FeNi2Te4 (C2/m)

FeNi2Te4 was built from FeCr2Te4 (C2/m) by replacing Cr by Ni.

VASP relaxed the cell in PBEsol, with PBE PAW potentials (Fe, Ni, Te), a 500 eV cutoff, Gaussian smearing of 0.1 eV. That geometry also served for r2SCAN (VASP) and rMS-RPBEl (VASP). A copy was also relaxed with the machine-learned potential PET-OMat-S.

Computing times, on virtual CPUs of a shared Intel Xeon server
Method | k-points | One run
PBEsol (VASP) | 9×9×6 | not given
r2SCAN (VASP) | 9×9×6 | not given
rMS-RPBEl (VASP) | 9×9×6 | not given
PET-OMat-S | n/a | under 1 s on 1 CPU
PBEsol+DMFT (w2dynamics) | 10×10×10 | 11 min on 16 CPUs
One run is the wall time to compute the 7-atom cell from scratch, at fixed geometry with those k-points, plus any analysis of its bands, orbitals and charges, which differs between methods. DMFT's k-points and times are for primitive cells, which can have fewer atoms, and one run covers its bands and all the iterations of its loop.

rMS-RPBEl is a regularised meta-GGA “made simple”, meant for molecules on metals. The density of states is a broadened average over interpolated bands, and can be 20% or more from the value at the Fermi level itself. The spins were started parallel, and another order may lie lower.

The crystal is monoclinic (C2/m). Its primitive cell in fractional coordinates:
a, b, c = 3.87, 6.422, 6.593 Å; α, β, γ = 119.17°, 90°, 107.54°
Ni 0.7405 0.4809 0.7263
Ni 0.2595 0.5191 0.2737
Fe 0 0 0
Te 0.8823 0.7645 0.5455
Te 0.1177 0.2355 0.4545
Te 0.6277 0.2554 0.9697
Te 0.3723 0.7446 0.0303

At 0 K, PET-OMat-S finds no imaginary vibration in a supercell of 56 atoms.

Formation energy (eV/atom): PBEsol gives −0.202, PET-OMat-S gives −0.149
Spin moment per atom (μB): PBEsol gives 0.05, r2SCAN gives 0.22, rMS-RPBEl gives 0.13
Volume per atom (Å³): PBEsol gives 19.18, PET-OMat-S gives 20.14
Bulk modulus (GPa): PET-OMat-S gives 62
Density of states at E_F (states/eV per atom): PBEsol gives 0.81, r2SCAN gives 0.64, rMS-RPBEl gives 0.71

It has no band gap in PBEsol, and the states at the Fermi level are mainly Fe d and Ni d. Dynamical mean-field theory (PBEsol+DMFT in w2dynamics; U = 6.6 eV and J = 0.82 eV on Fe d; U = 8.5 eV and J = 0.93 eV on Ni d; a static U of 2 eV on Te p) describes the paramagnet at 600 K. Such results depend on U and J, and some true Mott insulators stay metals. The paramagnet is a Fermi liquid. It has a mass enhancement of 1.4 and no large unscreened d moment.